Relaxed structures: Cu2ZnSnS4

In Cu2ZnSnS4, one S atom in 16 (site 3 of 3) was replaced by O, I or Bi. All runs used one cell of 32 atoms, in which the atoms and the lattice relaxed.

O substituting for S (site 3 of 3) in Cu2ZnSnS4 (Pmn21), 1 in 16, relaxed in r2SCAN (doubtful: the cells may differ in a second way, such as a distortion that only some of them made, so their differences needn't come from the stated change):
32
Lattice="-0.0092 6.6612 -6.2893 -0.0035 -6.5989 -6.2241 -7.5249 -0.0279 6.249" pbc="T T T"
Zn -0.055 -2.145 -9.382
Cu -1.864 1.158 -9.391
S -1.909 -0.973 -8.519
Cu -5.642 -1.134 -6.461
Sn -0.017 2.239 -6.254
Cu -1.857 -1.098 -6.239
Zn -3.79 2.264 -6.196
S -3.775 -2.158 -5.565
S -5.611 0.97 -5.508
S -1.94 -5.575 -5.377
S -1.953 1.048 -5.402
Cu -5.676 1.077 -3.214
Sn -3.735 -2.197 -3.122
Cu -1.918 1.108 -3.123
Sn -3.934 4.457 -3.038
S -7.512 2.218 -2.433
S -0.061 2.231 -2.398
S -3.733 -4.486 -2.255
S -5.708 -1.02 -2.286
S -1.779 -1.014 -2.252
S -3.81 2.128 -2.334
O -5.627 5.21 -2.32
Cu -5.65 -1.128 -0.02
Cu -1.913 -1.128 0.027
Zn -3.759 2.205 -0.007
Sn -7.521 -4.373 0.071
S -7.511 4.516 0.748
S -3.794 -2.179 0.801
S -5.593 1.017 0.848
S -7.508 -2.094 0.911
Cu -5.654 1.524 3.011
Zn -7.319 -2.148 3.285

O substituting for S (site 3 of 3) in Cu2ZnSnS4 (Pmn21), 1 in 16, relaxed in PBEsol (doubtful: this method may have relaxed the cell to another structure than the given one):
32
Lattice="-0.0028 6.5118 -6.2125 -0.0059 -6.5081 -6.2085 -7.487 -0.0037 6.2053" pbc="T T T"
Zn -0.034 -2.2 -9.342
Cu -1.825 1.135 -9.291
S -1.84 -0.987 -8.455
Cu -5.613 -1.111 -6.421
Sn -0.009 -4.284 -6.166
Cu -1.848 -1.105 -6.203
Zn -3.76 2.201 -6.158
S -3.765 -2.128 -5.582
S -5.569 0.939 -5.435
S -1.943 -5.508 -5.333
S -1.955 0.997 -5.329
Cu -5.64 1.062 -3.176
Sn -3.744 -2.217 -3.125
Cu -1.917 1.129 -3.072
Sn -3.917 4.441 -2.999
S -7.446 2.206 -2.419
O -5.617 5.365 -2.352
S -3.753 -4.512 -2.266
S -5.702 -1.012 -2.283
S -3.809 2.094 -2.301
S -1.805 -0.984 -2.236
Cu -5.614 -1.106 -0.053
Cu -1.899 -1.1 0.015
Zn -3.76 2.149 0.017
Sn -7.486 2.156 0.02
S -7.458 4.471 0.744
S -3.769 -2.112 0.754
S -7.464 -2.011 0.884
S -5.553 0.955 0.903
Zn -7.305 -2.022 3.243
Cu -5.61 1.002 3.152
S -7.475 2.09 3.806

O substituting for S (site 3 of 3) in Cu2ZnSnS4 (Pmn21), 1 in 16, relaxed in HSE06 (doubtful: the cells may differ in a second way, such as a distortion that only some of them made, so their differences needn't come from the stated change):
32
Lattice="-0.011 6.7435 -6.3233 -0.0058 -6.6717 -6.2484 -7.5634 -0.0329 6.2757" pbc="T T T"
Zn -0.065 -2.159 -9.409
Cu -1.896 1.182 -9.438
S -1.958 -0.993 -8.577
Cu -5.685 -1.152 -6.489
Cu -1.871 -1.113 -6.261
Sn -0.019 2.268 -6.283
Zn -3.811 2.31 -6.229
S -5.656 1.012 -5.561
S -3.796 -2.191 -5.546
S -1.95 1.084 -5.458
S -1.936 -5.62 -5.423
Cu -5.703 1.102 -3.226
Sn -3.742 -2.196 -3.126
Cu -1.919 1.126 -3.145
Sn -3.944 4.483 -3.058
S -7.563 2.241 -2.416
S -0.072 2.288 -2.377
O -5.634 5.203 -2.356
S -3.754 -4.462 -2.272
S -5.717 -1.043 -2.317
S -1.786 -1.04 -2.289
S -3.823 2.182 -2.342
Cu -5.686 -1.149 -0.012
Cu -1.92 -1.149 0.028
Zn -3.78 2.243 0
Sn -7.564 -4.435 0.074
S -3.818 -2.216 0.836
S -5.644 1.05 0.829
S -7.556 4.519 0.753
S -7.549 -2.177 0.911
Cu -5.688 1.6 3.01
Zn -7.34 -2.213 3.3

I substituting for S (site 3 of 3) in Cu2ZnSnS4 (Pmn21), 1 in 16, spin-polarized, relaxed in r2SCAN:
32
Lattice="-0.0095 6.6662 -6.3973 -0.0723 -6.6425 -6.3725 -7.6617 -0.0483 6.3351" pbc="T T T"
Cu -1.966 1.092 -9.614
S -0.092 2.179 -8.826
S -1.822 -0.949 -8.615
Zn -3.921 2.248 -6.483
Sn -0.098 -4.423 -6.355
Cu -2.011 -1.088 -6.364
Sn -0.084 2.276 -6.366
Cu -5.845 -1.138 -6.059
S -3.881 -2.204 -5.591
S -0.087 -2.113 -5.559
S -2.047 -5.635 -5.505
S -5.767 1.073 -5.539
S -2.065 1.082 -5.532
S -0.084 4.567 -5.505
Sn -3.153 3.966 -3.495
Zn -0.182 -2.332 -3.252
Zn -7.684 -2.19 -3.151
Cu -5.842 1.114 -3.243
Cu -1.999 1.202 -3.224
Sn -3.85 -2.215 -3.141
S -3.883 -4.546 -2.432
S -5.838 -1.044 -2.356
S -1.867 -1.014 -2.369
S -0.058 2.227 -2.443
I -5.631 5.497 -2.409
S -3.963 1.931 -2.242
Cu -1.976 -1.128 -0.058
Cu -5.855 -1.116 -0.048
Zn -3.856 2.193 0.047
S -3.933 -2.182 0.505
S -5.782 1.037 0.816
Cu -5.783 1.383 3.044

I substituting for S (site 3 of 3) in Cu2ZnSnS4 (Pmn21), 1 in 16, spin-polarized, relaxed in PBEsol:
32
Lattice="-0.0079 6.6029 -6.3405 -0.0727 -6.5845 -6.3212 -7.61 -0.0467 6.2819" pbc="T T T"
Cu -1.96 1.083 -9.529
S -0.096 2.147 -8.778
S -1.801 -0.931 -8.53
Zn -3.902 2.217 -6.428
Sn -0.105 -4.381 -6.301
Cu -2.002 -1.083 -6.302
Sn -0.087 2.254 -6.311
Cu -5.807 -1.138 -6.039
S -3.858 -2.172 -5.559
S -0.088 -2.061 -5.516
S -5.721 1.042 -5.481
S -2.072 1.055 -5.47
S -0.086 4.554 -5.457
S -2.055 -5.601 -5.448
Sn -3.098 3.911 -3.483
Zn -0.169 -2.299 -3.223
Cu -5.81 1.1 -3.214
Cu -1.984 1.196 -3.191
Zn -7.627 -2.173 -3.127
Sn -3.817 -2.194 -3.101
S -3.863 -4.538 -2.415
S -0.058 2.196 -2.448
I -5.574 5.442 -2.383
S -5.809 -1.016 -2.32
S -1.832 -0.976 -2.334
S -3.945 1.893 -2.224
Cu -1.957 -1.115 -0.054
Cu -5.82 -1.104 -0.04
Zn -3.832 2.181 0.051
S -3.905 -2.154 0.474
S -5.73 1.013 0.82
Cu -5.746 1.339 3.031

Bi substituting for S (site 3 of 3) in Cu2ZnSnS4 (Pmn21), 1 in 16, spin-polarized, relaxed in r2SCAN:
32
Lattice="-0.0007 6.6374 -6.3116 -0.0021 -6.7016 -6.3788 -7.7326 0.0312 6.3436" pbc="T T T"
Cu -1.953 1.005 -9.554
S -0.046 2.045 -8.791
S -1.853 -1.136 -8.702
Sn -0.003 -4.474 -6.367
Cu -1.952 -1.17 -6.406
Sn -0.015 2.194 -6.352
Zn -3.845 2.183 -6.326
Cu -5.797 -1.126 -5.878
S -3.837 -2.244 -5.593
S -0.027 -2.179 -5.59
S -1.973 -5.679 -5.542
S -1.971 0.979 -5.516
S -0.041 4.496 -5.478
S -5.741 1.106 -5.376
Zn -0.101 -2.375 -3.251
Cu -1.895 1.054 -3.222
Sn -3.853 4.371 -3.163
Zn -7.732 -2.215 -3.147
Sn -3.873 -2.231 -3.133
Cu -5.776 1.14 -3.077
S -0.039 2.202 -2.457
S -3.827 -4.551 -2.383
S -1.896 -1.094 -2.355
S -5.859 -1.072 -2.3
S -3.788 2.043 -2.347
Bi -5.999 5.816 -2.122
Cu -1.93 -1.123 -0.054
Cu -5.77 -1.173 0.025
Zn -3.833 2.221 -0.015
S -3.815 -2.229 0.67
S -5.741 1.051 0.809
Cu -5.79 1.547 3.008

Bi substituting for S (site 3 of 3) in Cu2ZnSnS4 (Pmn21), 1 in 16, spin-polarized, relaxed in PBEsol:
32
Lattice="-0.0079 6.5698 -6.2704 -0.0011 -6.6355 -6.3395 -7.6784 0.0368 6.2995" pbc="T T T"
Cu -1.947 1.004 -9.49
S -0.047 2.018 -8.767
S -1.842 -1.107 -8.632
Cu -1.937 -1.159 -6.361
Zn -3.828 2.153 -6.289
Sn -0.018 2.178 -6.313
Cu -5.747 -1.124 -5.833
S -3.806 -2.213 -5.581
S -0.022 -2.125 -5.563
S -1.977 -5.637 -5.494
S -1.977 0.953 -5.47
S -0.048 4.491 -5.443
S -5.69 1.079 -5.321
Zn -0.105 -2.353 -3.251
Cu -1.886 1.039 -3.201
Zn -7.682 -2.178 -3.135
Sn -3.844 -2.211 -3.11
Sn -3.844 4.333 -3.145
Cu -5.739 1.128 -3.05
S -0.046 2.172 -2.477
S -3.81 -4.55 -2.374
S -1.853 -1.07 -2.326
S -5.834 -1.042 -2.269
S -3.765 1.999 -2.337
Bi -5.981 5.78 -2.083
Cu -1.913 -1.112 -0.053
Sn -7.678 -4.399 -0.033
Cu -5.729 -1.154 0.021
Zn -3.809 2.199 -0.019
S -3.791 -2.194 0.639
S -5.689 1.026 0.809
Cu -5.757 1.541 2.979

Bi substituting for S (site 3 of 3) in Cu2ZnSnS4 (Pmn21), 1 in 16, spin-polarized, relaxed in HSE06:
32
Lattice="0.0023 6.6993 -6.3307 -0.0028 -6.7678 -6.4022 -7.7865 0.0313 6.3662" pbc="T T T"
Cu -1.96 1.013 -9.579
S -1.872 -1.173 -8.76
S -0.039 2.072 -8.782
Sn -0.007 -4.522 -6.382
Cu -1.963 -1.19 -6.435
Sn -0.012 2.2 -6.366
Zn -3.869 2.219 -6.339
Cu -5.843 -1.143 -5.882
S -1.968 -5.715 -5.587
S -3.87 -2.274 -5.586
S -0.03 -2.248 -5.607
S -1.966 1.01 -5.554
S -0.034 4.48 -5.509
S -5.802 1.131 -5.43
Zn -0.103 -2.41 -3.249
Zn -7.784 -2.263 -3.157
Cu -1.916 1.071 -3.224
Sn -3.877 4.421 -3.161
Sn -3.896 -2.252 -3.145
Cu -5.807 1.162 -3.086
S -3.85 -4.547 -2.389
S -1.929 -1.123 -2.387
S -3.813 2.109 -2.355
S -0.032 2.221 -2.421
S -5.878 -1.108 -2.344
Bi -6.033 5.87 -2.146
Cu -1.947 -1.148 -0.055
Cu -5.81 -1.21 0.024
Zn -3.861 2.253 -0.01
S -3.84 -2.258 0.71
S -5.8 1.079 0.799
Cu -5.82 1.587 3.024
